Computed properties of TiWAl3Sn (Fdd2)

TiWAl3Sn was modelled from TiWSn4 (Fdd2; itself made from VSn2 by substitution) by replacing 75% of the Sn by Al in an ordered pattern.

Quantum ESPRESSO relaxed the cell in PBEsol, with GBRV 1.5 ultrasoft PBEsol pseudopotentials, cutoffs of 60 Ry for the orbitals and 480 Ry for the density, and Gaussian smearing of 0.1 eV. A copy was also relaxed with the machine-learned potential PET-OMAD-S.

Computing times, on virtual CPUs of a shared server
Method | k-points | One run
PBEsol (Quantum ESPRESSO) | 6×6×6 | 3.3 min on 16 CPUs
revTPSS (VASP) | 6×6×6 | not given
PET-OMAD-S | n/a | under 1 s on 1 CPU
One run is the wall time to compute the 12-atom cell from scratch, at fixed geometry with those k-points, plus any analysis of its bands, orbitals and charges, which differs between methods.

The density of states is a broadened average over interpolated bands, and can be 20% or more from the value at the Fermi level itself.

Property | PBEsol | PET-OMAD-S
Formation energy (eV/atom) | 0.038 | 0.063
Volume per atom (Å³) | 19.23 | 19.27
Bulk modulus (GPa) | n/a | 91
Density of states within 0.4 eV of E_F (states/eV per atom) | 0.62 | n/a

It has no band gap in PBEsol.

At 0 K, PET-OMAD-S finds no imaginary vibration in a supercell of 48 atoms. In PBEsol it is unstable against its elements.

The crystal is orthorhombic (Fdd2). Its primitive cell in extended XYZ format, in Å:
12
Lattice="2.6783 -4.7329 0 5.4381 0.024 0 -1.3799 -2.3784 8.9437" pbc="T T T"
Ti 5.397 -4.721 6.86
Ti 4.058 -2.354 2.388
Al 6.744 -4.957 4.472
Al 4.051 -4.485 4.472
Al 1.805 -3.681 8.944
Al 3.551 -5.785 8.944
Al 1.339 -2.366 6.219
Al 2.678 -4.733 1.747
Sn 1.339 -2.366 2.606
Sn 4.058 -2.354 7.078
W 5.397 -4.721 2.202
W 2.678 -4.733 6.674